Relaxed structures: Rh5Zn

Films of Rh5Zn with (101) faces were cut to different thicknesses. Each has the bulk's composition, and bare surfaces. Indices refer to the conventional cell of the ordered crystal (P4/mmm). On the cubic axes of the simpler crystal in which Zn and Rh aren't told apart, (101) is of the type {331}. The in-plane lattice was held at the bulk's, and all atoms relaxed.

Rh5Zn (P4/mmm), relaxed in PBEsol:
{"group": "P4/mmm", "cell": {"a": 2.692, "c": 11.125}, "sites": [["Rh", "1a", 0, 0, 0], ["Rh", "2g", 0, 0, 0.3352], ["Rh", "2h", 0.5, 0.5, 0.1693], ["Zn", "1d", 0.5, 0.5, 0.5]]}

Rh5Zn (P4/mmm), relaxed in r2SCAN+D3(BJ)-ATM:
{"group": "P4/mmm", "cell": {"a": 2.703, "c": 11.133}, "sites": [["Rh", "1a", 0, 0, 0], ["Rh", "2g", 0, 0, 0.3361], ["Rh", "2h", 0.5, 0.5, 0.1696], ["Zn", "1d", 0.5, 0.5, 0.5]]}

The (101) surface of Rh5Zn (P4/mmm), 5.2 Å film, relaxed in r2SCAN:
12
Lattice="11.4829 0 0 0 2.708 0 0 0 17.367" pbc="T T F"
Rh 7.065 0 6.592
Rh 1.534 1.354 6.699
Zn 4.971 1.354 7.256
Rh 10.965 0 7.459
Rh 8.8 1.354 7.978
Rh 3.047 0 8.283
Rh 6.542 0 9.084
Rh 0.79 1.354 9.389
Rh 10.107 0 9.908
Zn 4.618 1.354 10.111
Rh 8.056 1.354 10.668
Rh 2.524 0 10.775

The (101) surface of Rh5Zn (P4/mmm), 5.2 Å film, relaxed in PBEsol:
12
Lattice="11.4462 0 0 0 2.692 0 0 0 17.367" pbc="T T F"
Rh 7.054 0 6.58
Rh 1.543 1.346 6.749
Zn 4.947 1.346 7.224
Rh 10.924 0 7.463
Rh 8.764 1.346 7.999
Rh 3.063 0 8.321
Rh 6.495 0 9.046
Rh 0.795 1.346 9.368
Rh 10.081 0 9.904
Zn 4.611 1.346 10.143
Rh 8.016 1.346 10.618
Rh 2.505 0 10.787

The (101) surface of Rh5Zn (P4/mmm), 5.2 Å film, relaxed in r2SCAN+D3(BJ)-ATM:
12
Lattice="11.4562 0 0 0 2.7028 0 0 0 17.367" pbc="T T F"
Rh 7.05 0 6.584
Rh 1.54 1.351 6.71
Zn 4.957 1.351 7.248
Rh 10.941 0 7.461
Rh 8.777 1.351 7.977
Rh 3.05 0 8.295
Rh 6.516 0 9.072
Rh 0.79 1.351 9.39
Rh 10.082 0 9.906
Zn 4.61 1.351 10.119
Rh 8.027 1.351 10.657
Rh 2.517 0 10.783

The (101) surface of Rh5Zn (P4/mmm), 7.8 Å film, relaxed in r2SCAN:
18
Lattice="11.4829 0 0 0 2.708 0 0 0 19.9809" pbc="T T F"
Rh 7.165 0 6.586
Rh 1.454 1.354 6.679
Zn 5.06 1.354 7.191
Rh 10.83 0 7.462
Rh 3.1 0 8.203
Rh 8.717 1.354 8.221
Rh 6.537 0 9.072
Rh 0.94 1.354 9.168
Rh 10.22 0 9.99
Zn 4.479 1.354 9.99
Rh 8.018 1.354 10.813
Rh 2.421 0 10.909
Rh 5.858 0 11.777
Rh 0.241 1.354 11.76
Rh 9.611 0 12.519
Zn 3.898 1.354 12.79
Rh 7.504 1.354 13.302
Rh 1.793 0 13.395

The (101) surface of Rh5Zn (P4/mmm), 7.8 Å film, relaxed in PBEsol:
18
Lattice="11.4462 0 0 0 2.692 0 0 0 19.9809" pbc="T T F"
Rh 7.141 0 6.608
Rh 1.448 1.346 6.682
Zn 5.03 1.346 7.21
Rh 10.8 0 7.469
Rh 3.065 0 8.221
Rh 8.691 1.346 8.235
Rh 6.526 0 9.082
Rh 0.924 1.346 9.17
Rh 10.188 0 9.99
Zn 4.465 1.346 9.99
Rh 8.005 1.346 10.81
Rh 2.403 0 10.899
Rh 0.239 1.346 11.746
Rh 5.864 0 11.76
Rh 9.576 0 12.512
Zn 3.899 1.346 12.771
Rh 7.482 1.346 13.299
Rh 1.789 0 13.372

The (101) surface of Rh5Zn (P4/mmm), 7.8 Å film, relaxed in r2SCAN+D3(BJ)-ATM:
18
Lattice="11.4562 0 0 0 2.7028 0 0 0 19.9809" pbc="T T F"
Rh 7.152 0 6.588
Rh 1.455 1.351 6.682
Zn 5.048 1.351 7.192
Rh 10.804 0 7.464
Rh 3.096 0 8.21
Rh 8.696 1.351 8.226
Rh 6.518 0 9.072
Rh 0.939 1.351 9.17
Rh 10.197 0 9.99
Zn 4.469 1.351 9.99
Rh 7.998 1.351 10.811
Rh 2.419 0 10.909
Rh 5.841 0 11.771
Rh 0.242 1.351 11.755
Rh 9.589 0 12.517
Zn 3.889 1.351 12.789
Rh 7.482 1.351 13.299
Rh 1.785 0 13.393

The (101) surface of Rh5Zn (P4/mmm), 10.5 Å film, relaxed in r2SCAN:
24
Lattice="11.4829 0 0 0 2.708 0 0 0 22.5948" pbc="T T F"
Rh 7.164 0 6.59
Rh 1.48 1.354 6.645
Zn 5.064 1.354 7.193
Rh 10.872 0 7.458
Rh 3.09 0 8.167
Rh 8.76 1.354 8.175
Rh 6.591 0 9.085
Rh 0.921 1.354 9.167
Zn 4.495 1.354 9.943
Rh 10.194 0 10.022
Rh 2.418 0 10.883
Rh 8.039 1.354 10.862
Rh 5.908 0 11.712
Rh 0.288 1.354 11.733
Rh 9.616 0 12.573
Zn 3.832 1.354 12.652
Rh 7.406 1.354 13.428
Rh 1.736 0 13.51
Rh 5.237 0 14.428
Rh 11.05 1.354 14.42
Rh 8.938 0 15.137
Zn 3.263 1.354 15.402
Rh 6.847 1.354 15.95
Rh 1.162 0 16.004

The (101) surface of Rh5Zn (P4/mmm), 10.5 Å film, relaxed in PBEsol:
24
Lattice="11.4462 0 0 0 2.692 0 0 0 22.5948" pbc="T T F"
Rh 7.137 0 6.617
Rh 1.46 1.346 6.663
Zn 5.031 1.346 7.214
Rh 10.83 0 7.477
Rh 3.054 0 8.192
Rh 8.724 1.346 8.199
Rh 6.567 0 9.096
Rh 0.911 1.346 9.18
Rh 10.165 0 10.026
Zn 4.472 1.346 9.95
Rh 2.4 0 10.892
Rh 8.019 1.346 10.86
Rh 5.9 0 11.703
Rh 0.281 1.346 11.735
Rh 9.582 0 12.569
Zn 3.828 1.346 12.645
Rh 7.389 1.346 13.415
Rh 1.733 0 13.498
Rh 5.247 0 14.403
Rh 11.022 1.346 14.395
Rh 8.916 0 15.118
Zn 3.269 1.346 15.381
Rh 6.84 1.346 15.932
Rh 1.163 0 15.978

The (101) surface of Rh5Zn (P4/mmm), 10.5 Å film, relaxed in r2SCAN+D3(BJ)-ATM:
24
Lattice="11.4562 0 0 0 2.7028 0 0 0 22.5948" pbc="T T F"
Rh 7.153 0 6.594
Rh 1.479 1.351 6.65
Zn 5.054 1.351 7.198
Rh 10.846 0 7.464
Rh 3.085 0 8.174
Rh 8.738 1.351 8.184
Rh 6.57 0 9.087
Rh 0.92 1.351 9.173
Zn 4.483 1.351 9.946
Rh 10.172 0 10.025
Rh 2.415 0 10.886
Rh 8.02 1.351 10.861
Rh 5.892 0 11.709
Rh 0.288 1.351 11.734
Rh 9.592 0 12.57
Zn 3.824 1.351 12.649
Rh 7.388 1.351 13.422
Rh 1.737 0 13.508
Rh 5.222 0 14.42
Rh 11.026 1.351 14.411
Rh 8.917 0 15.131
Zn 3.254 1.351 15.397
Rh 6.828 1.351 15.945
Rh 1.154 0 16.001

The (101) surface of Rh5Zn (P4/mmm), 13.1 Å film, relaxed in r2SCAN:
30
Lattice="11.4829 0 0 0 2.708 0 0 0 25.2086" pbc="T T F"
Rh 7.198 0 6.575
Rh 1.479 1.354 6.616
Zn 5.084 1.354 7.189
Rh 10.877 0 7.447
Rh 3.09 0 8.148
Rh 8.766 1.354 8.193
Rh 6.58 0 9.065
Rh 0.911 1.354 9.155
Zn 4.501 1.354 9.933
Rh 10.208 0 10.025
Rh 2.412 0 10.844
Rh 8.048 1.354 10.836
Rh 5.931 0 11.712
Rh 0.282 1.354 11.749
Rh 9.589 0 12.604
Zn 3.848 1.354 12.604
Rh 1.764 0 13.497
Rh 7.413 1.354 13.459
Rh 5.284 0 14.364
Rh 11.131 1.354 14.373
Rh 8.971 0 15.183
Zn 3.195 1.354 15.276
Rh 1.116 0 16.143
Rh 6.785 1.354 16.054
Rh 10.413 1.354 17.015
Rh 4.606 0 17.061
Rh 8.301 0 17.761
Zn 2.611 1.354 18.02
Rh 0.498 0 18.634
Rh 6.216 1.354 18.593

The (101) surface of Rh5Zn (P4/mmm), 13.1 Å film, relaxed in PBEsol:
30
Lattice="11.4462 0 0 0 2.692 0 0 0 25.2086" pbc="T T F"
Rh 7.166 0 6.61
Rh 1.462 1.346 6.642
Zn 5.048 1.346 7.218
Rh 10.834 0 7.47
Rh 3.053 0 8.183
Rh 8.73 1.346 8.221
Rh 6.56 0 9.088
Rh 0.902 1.346 9.171
Zn 4.479 1.346 9.95
Rh 10.175 0 10.033
Rh 8.027 1.346 10.847
Rh 2.392 0 10.86
Rh 5.922 0 11.715
Rh 0.276 1.346 11.751
Rh 9.559 0 12.604
Zn 3.835 1.346 12.604
Rh 1.748 0 13.494
Rh 7.395 1.346 13.457
Rh 5.279 0 14.349
Rh 11.09 1.346 14.361
Rh 8.942 0 15.176
Zn 3.192 1.346 15.259
Rh 6.769 1.346 16.037
Rh 1.111 0 16.121
Rh 4.618 0 17.026
Rh 10.387 1.346 16.988
Rh 8.283 0 17.738
Zn 2.623 1.346 17.991
Rh 0.505 0 18.598
Rh 6.209 1.346 18.567

The (101) surface of Rh5Zn (P4/mmm), 13.1 Å film, relaxed in r2SCAN+D3(BJ)-ATM:
30
Lattice="11.4562 0 0 0 2.7028 0 0 0 25.2086" pbc="T T F"
Rh 7.186 0 6.581
Rh 1.481 1.351 6.625
Zn 5.073 1.351 7.195
Rh 10.852 0 7.455
Rh 3.086 0 8.159
Rh 8.744 1.351 8.204
Rh 6.56 0 9.07
Rh 0.91 1.351 9.162
Zn 4.49 1.351 9.94
Rh 10.186 0 10.03
Rh 2.408 0 10.849
Rh 8.029 1.351 10.838
Rh 5.916 0 11.713
Rh 0.282 1.351 11.751
Rh 9.567 0 12.604
Zn 3.839 1.351 12.604
Rh 1.762 0 13.496
Rh 7.396 1.351 13.457
Rh 5.27 0 14.359
Rh 11.105 1.351 14.37
Rh 8.948 0 15.179
Zn 3.188 1.351 15.269
Rh 6.768 1.351 16.047
Rh 1.118 0 16.138
Rh 4.591 0 17.049
Rh 10.389 1.351 17.005
Rh 8.282 0 17.754
Zn 2.605 1.351 18.014
Rh 0.492 0 18.627
Rh 6.197 1.351 18.584
